Relaxed structures: InGa2N3

Biaxial strain was applied to InGa2N3 in the (0001) plane. Positive strain is tensile. Indices refer to the conventional cell of the ordered crystal (P3m1). The atoms and the rest of the lattice relaxed, so that the only stress is the imposed one.

InGa2N3 (P3m1), +1% biaxial strain in the (0001) plane, relaxed in PBEsol (VASP):
{"group": "P3m1", "cell": {"a": 3.326, "c": 16.136}, "sites": [["Ga", "1a", 0, 0, 0.1623], ["Ga", "1a", 0, 0, 0.8472], ["Ga", "1b", "1/3", "2/3", 0.0047], ["Ga", "1b", "1/3", "2/3", 0.3198], ["In", "1a", 0, 0, 0.4906], ["In", "1b", "1/3", "2/3", 0.6757], ["N", "1a", 0, 0, 0.2831], ["N", "1a", 0, 0, 0.6234], ["N", "1a", 0, 0, 0.968], ["N", "1b", "1/3", "2/3", 0.1255], ["N", "1b", "1/3", "2/3", 0.4391], ["N", "1b", "1/3", "2/3", 0.8106]]}

InGa2N3 (P3m1), +2% biaxial strain in the (0001) plane, relaxed in PBEsol (VASP):
{"group": "P3m1", "cell": {"a": 3.359, "c": 16.046}, "sites": [["Ga", "1a", 0, 0, 0.1621], ["Ga", "1a", 0, 0, 0.8468], ["Ga", "1b", "1/3", "2/3", 0.0043], ["Ga", "1b", "1/3", "2/3", 0.3196], ["In", "1a", 0, 0, 0.49], ["In", "1b", "1/3", "2/3", 0.6749], ["N", "1a", 0, 0, 0.2836], ["N", "1a", 0, 0, 0.6239], ["N", "1a", 0, 0, 0.9683], ["N", "1b", "1/3", "2/3", 0.1259], ["N", "1b", "1/3", "2/3", 0.4398], ["N", "1b", "1/3", "2/3", 0.8108]]}

InGa2N3 (P3m1), +3% biaxial strain in the (0001) plane, relaxed in PBEsol (VASP):
{"group": "P3m1", "cell": {"a": 3.392, "c": 15.954}, "sites": [["Ga", "1a", 0, 0, 0.1618], ["Ga", "1a", 0, 0, 0.8463], ["Ga", "1b", "1/3", "2/3", 0.004], ["Ga", "1b", "1/3", "2/3", 0.3194], ["In", "1a", 0, 0, 0.4894], ["In", "1b", "1/3", "2/3", 0.6741], ["N", "1a", 0, 0, 0.2841], ["N", "1a", 0, 0, 0.6244], ["N", "1a", 0, 0, 0.9686], ["N", "1b", "1/3", "2/3", 0.1263], ["N", "1b", "1/3", "2/3", 0.4406], ["N", "1b", "1/3", "2/3", 0.811]]}

InGa2N3 (P3m1), +3% biaxial strain in the (0001) plane, other dimensions held, relaxed in PBEsol (VASP):
{"group": "P3m1", "cell": {"a": 3.392, "c": 16.236}, "sites": [["Ga", "1a", 0, 0, 0.1624], ["Ga", "1a", 0, 0, 0.8468], ["Ga", "1b", "1/3", "2/3", 0.0046], ["Ga", "1b", "1/3", "2/3", 0.3201], ["In", "1a", 0, 0, 0.4899], ["In", "1b", "1/3", "2/3", 0.6746], ["N", "1a", 0, 0, 0.2836], ["N", "1a", 0, 0, 0.6238], ["N", "1a", 0, 0, 0.9681], ["N", "1b", "1/3", "2/3", 0.1258], ["N", "1b", "1/3", "2/3", 0.44], ["N", "1b", "1/3", "2/3", 0.8104]]}
